Relaxed structures: Sc5S2

Films of Sc5S2 were cut with (001), (100) or (110) faces. Each has the bulk's composition, and bare surfaces. The in-plane lattice was held at the bulk's, and all atoms relaxed.

Sc5S2 (C2/c), relaxed in PBEsol:
{"group": "C2/c", "cell": {"a": 14.68, "b": 5.965, "c": 6.27, "beta": 97.78}, "sites": [["S", "8f", 0.1166, 0.1793, 0.5916], ["Sc", "4e", 0, 0.0934, 0.25], ["Sc", "8f", 0.0979, 0.4341, 0.9197], ["Sc", "8f", 0.2206, 0.1208, 0.2884]]}

The (001) surface of Sc5S2 (C2/c), 12.4 Å film, relaxed in r2SCAN:
28
Lattice="6.0667 0 0 -3.0333 7.4727 0 0 0 24.4336" pbc="T T F"
S 5.018 0.888 6.602
Sc 0.679 5.776 6.591
Sc 3.726 3.484 7.148
Sc -2.307 6.753 7.564
Sc 0.672 2.583 7.775
S 2.092 4.922 8.514
Sc 3.434 0.733 8.619
Sc -0.322 5.016 9.514
S 1.053 0.751 9.69
Sc 2.324 3.12 10.382
Sc 2.444 6.38 10.657
Sc -0.719 2.182 10.922
S 4.131 4.549 11.599
Sc 2.667 0.227 11.697
Sc 0.367 4.655 12.736
S 4.969 0.333 12.835
Sc 3.753 2.7 13.511
Sc 3.623 5.975 13.777
Sc 0.709 1.762 14.052
S 1.98 4.131 14.744
Sc 0.322 7.339 14.92
Sc -0.4 4.149 15.814
S -2.092 7.433 15.92
Sc 2.362 2.3 16.659
Sc 2.307 5.602 16.87
Sc 5.374 1.398 17.286
S 4.082 3.994 17.831
Sc -0.679 6.579 17.843

The (001) surface of Sc5S2 (C2/c), 12.4 Å film, relaxed in PBEsol:
28
Lattice="5.9651 0 0 -2.9826 7.3385 0 0 0 24.4336" pbc="T T F"
S 4.94 0.911 6.622
Sc 0.731 5.748 6.632
Sc 3.674 3.389 7.162
Sc -2.264 6.636 7.613
Sc 0.667 2.556 7.803
S 2.054 4.785 8.532
Sc 3.427 0.702 8.689
Sc -0.335 4.933 9.519
S 1.038 0.792 9.675
Sc 2.31 3.068 10.404
Sc 2.425 6.266 10.659
Sc -0.687 2.152 10.954
S 4.103 4.478 11.624
Sc 2.556 0.204 11.698
Sc 0.427 4.59 12.736
S 4.845 0.316 12.81
Sc 3.67 2.642 13.479
Sc 3.541 5.868 13.775
Sc 0.673 1.727 14.03
S 1.944 4.003 14.758
Sc 0.335 7.2 14.915
Sc -0.444 4.093 15.745
S 0.929 0.01 15.902
Sc 2.315 2.238 16.631
Sc 2.264 5.497 16.82
Sc 5.274 1.405 17.271
S 4.007 3.883 17.811
Sc -0.731 6.385 17.802

The (100) surface of Sc5S2 (C2/c), 14.5 Å film, relaxed in r2SCAN:
28
Lattice="6.0667 0 0 0 6.3191 0 0 0 26.6868" pbc="T T F"
Sc 3.461 2.74 6.757
Sc 2.606 5.899 6.757
Sc 5.658 0.444 7.961
Sc 0.409 3.604 7.961
S 1.814 1.538 8.482
S 4.253 4.698 8.482
Sc 3.679 2.599 9.785
Sc 2.388 5.758 9.785
Sc 0.428 1.737 10.916
Sc 5.639 4.896 10.916
S 4.144 0.662 11.448
S 1.922 3.822 11.448
Sc 3.726 2.769 12.957
Sc 2.341 5.928 12.957
Sc 5.374 0.229 13.729
Sc 0.693 3.388 13.729
S 4.956 2.335 15.238
S 1.111 5.495 15.238
Sc 2.606 1.261 15.771
Sc 3.461 4.42 15.771
Sc 5.421 0.398 16.901
Sc 0.645 3.558 16.901
S 1.219 1.459 18.205
S 4.847 4.619 18.205
Sc 3.442 2.553 18.726
Sc 2.625 5.713 18.726
Sc 5.639 0.257 19.93
Sc 0.427 3.417 19.93

The (100) surface of Sc5S2 (C2/c), 14.5 Å film, relaxed in PBEsol:
28
Lattice="5.9651 0 0 0 6.2717 0 0 0 26.6868" pbc="T T F"
Sc 3.405 2.744 6.856
Sc 2.56 5.88 6.856
Sc 5.535 0.454 8.03
Sc 0.43 3.59 8.03
S 1.772 1.523 8.548
S 4.193 4.659 8.548
Sc 3.592 2.597 9.849
Sc 2.373 5.733 9.849
Sc 0.447 1.729 10.932
Sc 5.518 4.865 10.932
S 4.103 0.684 11.481
S 1.862 3.82 11.481
Sc 3.623 2.734 12.966
Sc 2.342 5.87 12.966
Sc 5.324 0.241 13.721
Sc 0.641 3.376 13.721
S 4.845 2.291 15.205
S 1.12 5.427 15.205
Sc 2.535 1.246 15.755
Sc 3.43 4.382 15.755
Sc 5.356 0.378 16.837
Sc 0.609 3.513 16.837
S 1.21 1.452 18.139
S 4.755 4.588 18.139
Sc 3.412 2.521 18.657
Sc 2.553 5.657 18.657
Sc 5.543 0.231 19.83
Sc 0.422 3.367 19.83

The (110) surface of Sc5S2 (C2/c), 11.0 Å film, relaxed in r2SCAN:
28
Lattice="6.3191 -0.0066 0 -1.0074 8.0017 0 0 0 23.6862" pbc="T T F"
Sc -0.279 7.785 6.569
Sc 1.562 5.257 7.177
Sc 3.656 0.296 7.315
S 3.341 3.452 7.753
Sc 4.502 5.661 8.437
S 5.836 0.355 8.697
Sc 1.456 2.094 8.717
S 0.29 4.366 9.26
Sc 0.709 7.058 9.556
Sc 4.689 2.538 9.663
S 2.822 1.071 10.763
Sc 2.439 4.681 10.832
Sc 3.978 7.598 10.994
Sc 5.572 4.96 11.566
Sc 0.74 1.947 12.121
Sc 1.327 7.312 12.693
Sc 3.873 2.227 12.854
S 3.49 5.836 12.924
Sc 1.622 4.37 14.023
Sc 4.595 7.851 14.13
S -0.298 2.548 14.426
Sc 4.856 4.813 14.969
S 0.476 6.552 14.989
Sc 1.81 1.246 15.249
S 2.971 3.456 15.933
Sc 2.656 6.612 16.371
Sc 4.75 1.65 16.509
Sc -0.735 7.13 17.117

The (110) surface of Sc5S2 (C2/c), 11.0 Å film, relaxed in PBEsol:
28
Lattice="6.2717 -0.0003 0 -0.992 7.8591 0 0 0 23.6862" pbc="T T F"
Sc -0.295 7.718 6.638
Sc 1.511 5.175 7.237
Sc 3.65 0.379 7.433
S 3.271 3.452 7.882
Sc 4.478 5.606 8.447
S 5.811 0.336 8.766
Sc 1.411 2.084 8.803
S 0.265 4.343 9.307
Sc 0.72 6.96 9.593
Sc 4.663 2.511 9.698
S 2.823 1.081 10.818
Sc 2.452 4.564 10.761
Sc 3.949 7.472 11.007
Sc 5.56 4.884 11.597
Sc 0.712 1.907 12.089
Sc 1.331 7.179 12.679
Sc 3.82 2.228 12.925
S 3.449 5.711 12.869
Sc 1.609 4.28 13.988
Sc 4.559 7.69 14.094
S -0.266 2.449 14.379
Sc 4.86 4.707 14.883
S 0.461 6.456 14.92
Sc 1.793 1.185 15.24
S 3.001 3.339 15.804
Sc 2.621 6.412 16.253
Sc 4.76 1.617 16.449
Sc -0.697 6.932 17.048
